Relaxed structures: Co2Pt2NiAl

Films of Co2Pt2NiAl with (110) faces were cut to different thicknesses. Each has the bulk's composition, and bare surfaces. The in-plane lattice was held at the bulk's, and all atoms relaxed.

Co2Pt2NiAl (P4mm), spin-polarized, relaxed in PBEsol:
{"group": "P4mm", "cell": {"a": 2.691, "c": 10.253}, "sites": [["Al", "1b", 0.5, 0.5, 0.5007], ["Co", "1a", 0, 0, 0.0007], ["Co", "1a", 0, 0, 0.6504], ["Ni", "1a", 0, 0, 0.3512], ["Pt", "1b", 0.5, 0.5, 0.1726], ["Pt", "1b", 0.5, 0.5, 0.8245]]}

The (110) surface of Co2Pt2NiAl (P4mm), 3.8 Å film, spin-polarized, relaxed in r2SCAN:
12
Lattice="10.416 0 0 0 3.8297 0 0 0 14.9027" pbc="T T F"
Al 5.293 0 6.329
Pt 1.828 0 6.512
Pt 8.554 0 6.51
Co 3.657 1.915 6.617
Ni 6.729 1.915 6.648
Co 10.394 1.915 6.599
Co 3.657 0 8.286
Ni 6.729 0 8.255
Co 10.394 0 8.304
Pt 1.828 1.915 8.39
Pt 8.554 1.915 8.393
Al 5.293 1.915 8.574

The (110) surface of Co2Pt2NiAl (P4mm), 3.8 Å film, spin-polarized, relaxed in PBEsol:
12
Lattice="10.2521 0 0 0 3.8056 0 0 0 14.9027" pbc="T T F"
Al 5.186 0 6.13
Pt 1.938 0 6.54
Pt 8.279 0 6.515
Co 3.78 1.903 6.71
Ni 6.475 1.903 6.654
Co 10.224 1.903 6.779
Co 10.224 0 8.123
Co 3.78 0 8.192
Ni 6.475 0 8.249
Pt 1.938 1.903 8.363
Pt 8.279 1.903 8.388
Al 5.186 1.903 8.772

The (110) surface of Co2Pt2NiAl (P4mm), 5.7 Å film, spin-polarized, relaxed in r2SCAN:
18
Lattice="10.416 0 0 0 3.8297 0 0 0 16.8054" pbc="T T F"
Al 5.324 0 6.329
Pt 1.843 0 6.524
Pt 8.535 0 6.516
Co 3.642 1.915 6.529
Ni 6.741 1.915 6.595
Co 10.406 1.915 6.568
Co 3.658 0 8.403
Ni 6.695 0 8.403
Co 10.378 0 8.403
Pt 1.833 1.915 8.403
Al 5.259 1.915 8.403
Pt 8.563 1.915 8.403
Ni 6.741 1.915 10.211
Co 10.406 1.915 10.238
Pt 1.843 0 10.282
Pt 8.535 0 10.289
Co 3.642 1.915 10.276
Al 5.324 0 10.476

The (110) surface of Co2Pt2NiAl (P4mm), 5.7 Å film, spin-polarized, relaxed in PBEsol:
18
Lattice="10.2521 0 0 0 3.8056 0 0 0 16.8054" pbc="T T F"
Al 5.156 0 6.314
Pt 1.824 0 6.549
Pt 8.443 0 6.533
Co 3.618 1.903 6.597
Ni 6.621 1.903 6.591
Co 10.247 1.903 6.609
Co 3.591 0 8.403
Ni 6.604 0 8.403
Co 10.224 0 8.403
Pt 1.83 1.903 8.403
Al 5.143 1.903 8.403
Pt 8.437 1.903 8.403
Co 3.618 1.903 10.208
Ni 6.621 1.903 10.214
Co 10.247 1.903 10.196
Pt 1.824 0 10.256
Pt 8.443 0 10.273
Al 5.156 0 10.491

The (110) surface of Co2Pt2NiAl (P4mm), 7.6 Å film, spin-polarized, relaxed in r2SCAN:
24
Lattice="10.416 0 0 0 3.8297 0 0 0 18.7081" pbc="T T F"
Al 5.331 0 6.293
Pt 1.84 0 6.504
Pt 8.532 0 6.508
Co 3.641 1.915 6.512
Ni 6.747 1.915 6.575
Co 10.403 1.915 6.592
Co 3.658 0 8.338
Co 10.387 0 8.344
Ni 6.703 0 8.363
Pt 1.842 1.915 8.402
Al 5.265 1.915 8.384
Pt 8.563 1.915 8.404
Pt 1.842 0 10.306
Al 5.265 0 10.324
Pt 8.563 0 10.304
Ni 6.703 1.915 10.345
Co 3.658 1.915 10.37
Co 10.387 1.915 10.364
Ni 6.747 0 12.133
Co 10.403 0 12.116
Co 3.641 0 12.196
Pt 1.84 1.915 12.204
Pt 8.532 1.915 12.2
Al 5.331 1.915 12.415

The (110) surface of Co2Pt2NiAl (P4mm), 7.6 Å film, spin-polarized, relaxed in PBEsol:
24
Lattice="10.2521 0 0 0 3.8056 0 0 0 18.7081" pbc="T T F"
Al 5.163 0 6.287
Pt 1.851 0 6.544
Pt 8.411 0 6.519
Co 3.618 1.903 6.607
Ni 6.615 1.903 6.598
Co 10.245 1.903 6.662
Co 3.612 0 8.343
Co 10.232 0 8.29
Ni 6.612 0 8.379
Pt 1.821 1.903 8.417
Al 5.137 1.903 8.409
Pt 8.448 1.903 8.411
Pt 1.821 0 10.291
Al 5.137 0 10.299
Pt 8.448 0 10.297
Ni 6.612 1.903 10.329
Co 3.612 1.903 10.365
Co 10.232 1.903 10.418
Co 10.245 0 12.046
Co 3.618 0 12.101
Ni 6.615 0 12.11
Pt 1.851 1.903 12.165
Pt 8.411 1.903 12.189
Al 5.163 1.903 12.421
